Relaxed structures: Ba2ZrSnO6

In Ba2ZrSnO6, one O atom in 24 (next to 2 Zr) was replaced by N or P. All runs used one cell of 40 atoms, in which the atoms and the lattice relaxed.

N substituting for O (next to 2 Zr) in Ba2ZrSnO6 (P4/mmm), 1 in 24, spin-polarized, relaxed in PBEsol (VASP):
{"group": "Immm", "cell": {"a": 8.331, "b": 8.404, "c": 16.583}, "sites": [["Ba", "8m", 0.2485, 0.5, 0.1271], ["Ba", "8m", 0.2498, 0, 0.1279], ["N", "2d", 0, 0.5, 0], ["O", "2a", 0, 0, 0], ["O", "2b", 0, 0.5, 0.5], ["O", "2c", 0, 0, 0.5], ["O", "4i", 0, 0, 0.2533], ["O", "4j", 0, 0.5, 0.2484], ["O", "8k", 0.25, 0.25, 0.25], ["O", "8l", 0, 0.2411, 0.127], ["O", "8l", 0, 0.2527, 0.3741], ["O", "8n", 0.2494, 0.2568, 0], ["Sn", "8l", 0, 0.2493, 0.2502], ["Zr", "4g", 0, 0.2461, 0], ["Zr", "4h", 0, 0.2491, 0.5]]}

P substituting for O (next to 2 Zr) in Ba2ZrSnO6 (P4/mmm), 1 in 24, spin-polarized, relaxed in PBEsol (VASP):
{"group": "Immm", "cell": {"a": 8.346, "b": 8.685, "c": 16.518}, "sites": [["Ba", "8m", 0.2389, 0, 0.3692], ["Ba", "8m", 0.2432, 0.5, 0.3724], ["O", "2a", 0, 0, 0], ["O", "2b", 0, 0.5, 0.5], ["O", "2c", 0, 0, 0.5], ["O", "4i", 0, 0, 0.2504], ["O", "4j", 0, 0.5, 0.2479], ["O", "8k", 0.25, 0.25, 0.25], ["O", "8l", 0, 0.2377, 0.1261], ["O", "8l", 0, 0.2491, 0.3729], ["O", "8n", 0.2472, 0.2733, 0.5], ["P", "2d", 0, 0.5, 0], ["Sn", "8l", 0, 0.2496, 0.2486], ["Zr", "4g", 0, 0.2258, 0], ["Zr", "4h", 0, 0.2536, 0.5]]}
